Relaxed structures: SrPt2ZnIn

In SrPt2ZnIn, one Zn atom in 5 was replaced by Cu, Cd or Hg. All runs used one cell of 25 atoms, in which the atoms and the lattice relaxed.

SrPt2ZnIn (I-4m2), relaxed in r2SCAN+SOC:
{"group": "I-4m2", "cell": {"a": 4.278, "c": 11.661}, "sites": [["In", "2c", 0, 0.5, 0.25], ["Pt", "4e", 0, 0, 0.3877], ["Sr", "2a", 0, 0, 0], ["Zn", "2d", 0, 0.5, 0.75]]}

SrPt2ZnIn (I-4m2), relaxed in HSE06:
{"group": "I-4m2", "cell": {"a": 4.277, "c": 11.811}, "sites": [["In", "2c", 0, 0.5, 0.25], ["Pt", "4e", 0, 0, 0.3874], ["Sr", "2a", 0, 0, 0], ["Zn", "2d", 0, 0.5, 0.75]]}

Cu substituting for Zn in SrPt2ZnIn (I-4m2), 1 in 5, relaxed in r2SCAN:
{"group": "I-4", "cell": {"a": 9.527, "c": 11.725}, "sites": [["Cu", "2b", 0, 0, 0.5], ["In", "2a", 0, 0, 0], ["In", "8g", 0.0961, 0.2924, 0.5015], ["Pt", "4f", 0, 0.5, 0.6369], ["Pt", "8g", 0.1007, 0.7975, 0.3577], ["Pt", "8g", 0.1029, 0.7978, 0.1338], ["Sr", "2c", 0, 0.5, 0.25], ["Sr", "8g", 0.0993, 0.8015, 0.751], ["Zn", "8g", 0.0989, 0.3018, 0.001]]}

Cu substituting for Zn in SrPt2ZnIn (I-4m2), 1 in 5, relaxed in PBEsol:
{"group": "I-4", "cell": {"a": 9.434, "c": 11.699}, "sites": [["Cu", "2b", 0, 0, 0.5], ["In", "2a", 0, 0, 0], ["In", "8g", 0.096, 0.2921, 0.5018], ["Pt", "4f", 0, 0.5, 0.6378], ["Pt", "8g", 0.1002, 0.798, 0.3567], ["Pt", "8g", 0.1032, 0.7975, 0.1345], ["Sr", "2c", 0, 0.5, 0.25], ["Sr", "8g", 0.0993, 0.8015, 0.7511], ["Zn", "8g", 0.099, 0.302, 0.0012]]}

Cu substituting for Zn in SrPt2ZnIn (I-4m2), 1 in 5, relaxed in HSE06:
{"group": "I-4", "cell": {"a": 9.538, "c": 11.815}, "sites": [["Cu", "2b", 0, 0, 0.5], ["In", "2a", 0, 0, 0], ["In", "8g", 0.0961, 0.2919, 0.5016], ["Pt", "4f", 0, 0.5, 0.637], ["Pt", "8g", 0.1015, 0.7958, 0.3573], ["Pt", "8g", 0.103, 0.7977, 0.1338], ["Sr", "2c", 0, 0.5, 0.25], ["Sr", "8g", 0.0989, 0.8019, 0.7507], ["Zn", "8g", 0.0985, 0.3017, 0.0008]]}

Cd substituting for Zn in SrPt2ZnIn (I-4m2), 1 in 5, relaxed in r2SCAN:
{"group": "I-4", "cell": {"a": 9.603, "c": 11.754}, "sites": [["Cd", "2b", 0, 0, 0.5], ["In", "2a", 0, 0, 0], ["In", "8g", 0.1001, 0.302, 0.5001], ["Pt", "4f", 0, 0.5, 0.6379], ["Pt", "8g", 0.1002, 0.8001, 0.1368], ["Pt", "8g", 0.1057, 0.7895, 0.3607], ["Sr", "2c", 0, 0.5, 0.25], ["Sr", "8g", 0.0986, 0.8008, 0.75], ["Zn", "8g", 0.0985, 0.2985, 0.9986]]}

Cd substituting for Zn in SrPt2ZnIn (I-4m2), 1 in 5, relaxed in PBEsol:
{"group": "I-4", "cell": {"a": 9.508, "c": 11.73}, "sites": [["Cd", "2b", 0, 0, 0.5], ["In", "2a", 0, 0, 0], ["In", "8g", 0.1, 0.3019, 0.5001], ["Pt", "4f", 0, 0.5, 0.6388], ["Pt", "8g", 0.0998, 0.7999, 0.1378], ["Pt", "8g", 0.1058, 0.7894, 0.3599], ["Sr", "2c", 0, 0.5, 0.25], ["Sr", "8g", 0.0984, 0.8011, 0.7497], ["Zn", "8g", 0.0984, 0.2984, 0.9983]]}

Cd substituting for Zn in SrPt2ZnIn (I-4m2), 1 in 5, relaxed in HSE06:
{"group": "I-4", "cell": {"a": 9.611, "c": 11.84}, "sites": [["Cd", "2b", 0, 0, 0.5], ["In", "2a", 0, 0, 0], ["In", "8g", 0.0999, 0.302, 0.5002], ["Pt", "4f", 0, 0.5, 0.6379], ["Pt", "8g", 0.1, 0.7998, 0.1367], ["Pt", "8g", 0.1053, 0.7903, 0.3605], ["Sr", "2c", 0, 0.5, 0.25], ["Sr", "8g", 0.0987, 0.8008, 0.75], ["Zn", "8g", 0.0989, 0.2986, 0.9986]]}

Hg substituting for Zn in SrPt2ZnIn (I-4m2), 1 in 5, relaxed in r2SCAN:
{"group": "I-4", "cell": {"a": 9.619, "c": 11.738}, "sites": [["Hg", "2b", 0, 0, 0.5], ["In", "2a", 0, 0, 0], ["In", "8g", 0.1, 0.3026, 0.5003], ["Pt", "4f", 0, 0.5, 0.638], ["Pt", "8g", 0.1012, 0.8004, 0.1366], ["Pt", "8g", 0.1079, 0.7856, 0.3604], ["Sr", "2c", 0, 0.5, 0.25], ["Sr", "8g", 0.0983, 0.8022, 0.7488], ["Zn", "8g", 0.0974, 0.2978, 0.9985]]}

Hg substituting for Zn in SrPt2ZnIn (I-4m2), 1 in 5, relaxed in PBEsol:
{"group": "I-4", "cell": {"a": 9.521, "c": 11.717}, "sites": [["Hg", "2b", 0, 0, 0.5], ["In", "2a", 0, 0, 0], ["In", "8g", 0.0998, 0.3023, 0.5002], ["Pt", "4f", 0, 0.5, 0.6389], ["Pt", "8g", 0.1006, 0.8, 0.1375], ["Pt", "8g", 0.1078, 0.7861, 0.3595], ["Sr", "2c", 0, 0.5, 0.25], ["Sr", "8g", 0.098, 0.8023, 0.7486], ["Zn", "8g", 0.0974, 0.2977, 0.9981]]}

Hg substituting for Zn in SrPt2ZnIn (I-4m2), 1 in 5, relaxed in r2SCAN+SOC:
{"group": "I-4", "cell": {"a": 9.627, "c": 11.678}, "sites": [["Hg", "2b", 0, 0, 0.5], ["In", "2a", 0, 0, 0], ["In", "8g", 0.1, 0.3023, 0.5004], ["Pt", "4f", 0, 0.5, 0.6383], ["Pt", "8g", 0.1012, 0.8002, 0.1368], ["Pt", "8g", 0.1072, 0.7868, 0.36], ["Sr", "2c", 0, 0.5, 0.25], ["Sr", "8g", 0.0983, 0.8022, 0.7488], ["Zn", "8g", 0.0976, 0.298, 0.9987]]}

Hg substituting for Zn in SrPt2ZnIn (I-4m2), 1 in 5, relaxed in HSE06:
{"group": "I-4", "cell": {"a": 9.621, "c": 11.83}, "sites": [["Hg", "2b", 0, 0, 0.5], ["In", "2a", 0, 0, 0], ["In", "8g", 0.0996, 0.3021, 0.5005], ["Pt", "4f", 0, 0.5, 0.638], ["Pt", "8g", 0.101, 0.7998, 0.1363], ["Pt", "8g", 0.1071, 0.7872, 0.36], ["Sr", "2c", 0, 0.5, 0.25], ["Sr", "8g", 0.0985, 0.8022, 0.7491], ["Zn", "8g", 0.098, 0.2981, 0.9986]]}
